Relaxed structures: Pd3AgCu4In4

In Pd3AgCu4In4, a fraction x of the Cu atoms was replaced by Au. Every composition used one cell of 12 atoms with 4 of these sites, and the atoms and the lattice relaxed.

Pd3AgCu4In4 (P3m1), unstable to distortion according to a learned potential, relaxed in r2SCAN (VASP):
{"group": "P3m1", "cell": {"a": 4.452, "c": 11.201}, "sites": [["Ag", "1a", 0, 0, 0.664], ["Cu", "1a", 0, 0, 0.1573], ["Cu", "1b", "1/3", "2/3", 0.0107], ["Cu", "1b", "1/3", "2/3", 0.2386], ["Cu", "1c", "2/3", "1/3", 0.8391], ["In", "1a", 0, 0, 0.3945], ["In", "1a", 0, 0, 0.911], ["In", "1c", "2/3", "1/3", 0.095], ["In", "1c", "2/3", "1/3", 0.5902], ["Pd", "1b", "1/3", "2/3", 0.4935], ["Pd", "1b", "1/3", "2/3", 0.7718], ["Pd", "1c", "2/3", "1/3", 0.3343]]}

Pd3AgCu3AuIn4 (P3m1), unstable to distortion according to a learned potential, relaxed in PBEsol (VASP):
{"group": "P3m1", "cell": {"a": 4.459, "c": 11.278}, "sites": [["Ag", "1a", 0, 0, 0.6553], ["Au", "1b", "1/3", "2/3", 0.0111], ["Cu", "1a", 0, 0, 0.1596], ["Cu", "1b", "1/3", "2/3", 0.2491], ["Cu", "1c", "2/3", "1/3", 0.8318], ["In", "1a", 0, 0, 0.3942], ["In", "1a", 0, 0, 0.8988], ["In", "1c", "2/3", "1/3", 0.109], ["In", "1c", "2/3", "1/3", 0.5915], ["Pd", "1b", "1/3", "2/3", 0.4945], ["Pd", "1b", "1/3", "2/3", 0.7605], ["Pd", "1c", "2/3", "1/3", 0.3446]]}

Pd3AgCu2Au2In4 (P3m1), unstable to distortion according to a learned potential, relaxed in PBEsol (VASP):
{"group": "P3m1", "cell": {"a": 4.529, "c": 11.185}, "sites": [["Ag", "1a", 0, 0, 0.6575], ["Au", "1b", "1/3", "2/3", 0.2335], ["Au", "1c", "2/3", "1/3", 0.8503], ["Cu", "1a", 0, 0, 0.1546], ["Cu", "1b", "1/3", "2/3", 0.9972], ["In", "1a", 0, 0, 0.3975], ["In", "1a", 0, 0, 0.9108], ["In", "1c", "2/3", "1/3", 0.1054], ["In", "1c", "2/3", "1/3", 0.5954], ["Pd", "1b", "1/3", "2/3", 0.4939], ["Pd", "1b", "1/3", "2/3", 0.7539], ["Pd", "1c", "2/3", "1/3", 0.3499]]}

Pd3AgCuAu3In4 (P3m1), unstable to distortion according to a learned potential, relaxed in PBEsol (VASP):
{"group": "P3m1", "cell": {"a": 4.553, "c": 11.38}, "sites": [["Ag", "1a", 0, 0, 0.6531], ["Au", "1b", "1/3", "2/3", 0.0026], ["Au", "1b", "1/3", "2/3", 0.2467], ["Au", "1c", "2/3", "1/3", 0.8392], ["Cu", "1a", 0, 0, 0.1567], ["In", "1a", 0, 0, 0.397], ["In", "1a", 0, 0, 0.9028], ["In", "1c", "2/3", "1/3", 0.1116], ["In", "1c", "2/3", "1/3", 0.5926], ["Pd", "1b", "1/3", "2/3", 0.4961], ["Pd", "1b", "1/3", "2/3", 0.7486], ["Pd", "1c", "2/3", "1/3", 0.3528]]}

Pd3AgAu4In4 (P3m1), unstable to distortion according to a learned potential, relaxed in PBEsol (VASP):
{"group": "P3m1", "cell": {"a": 4.607, "c": 11.429}, "sites": [["Ag", "1a", 0, 0, 0.6501], ["Au", "1a", 0, 0, 0.1523], ["Au", "1b", "1/3", "2/3", 0.2547], ["Au", "1b", "1/3", "2/3", 0.9985], ["Au", "1c", "2/3", "1/3", 0.8411], ["In", "1a", 0, 0, 0.4004], ["In", "1a", 0, 0, 0.8947], ["In", "1c", "2/3", "1/3", 0.1075], ["In", "1c", "2/3", "1/3", 0.5951], ["Pd", "1b", "1/3", "2/3", 0.5001], ["Pd", "1b", "1/3", "2/3", 0.7491], ["Pd", "1c", "2/3", "1/3", 0.3565]]}
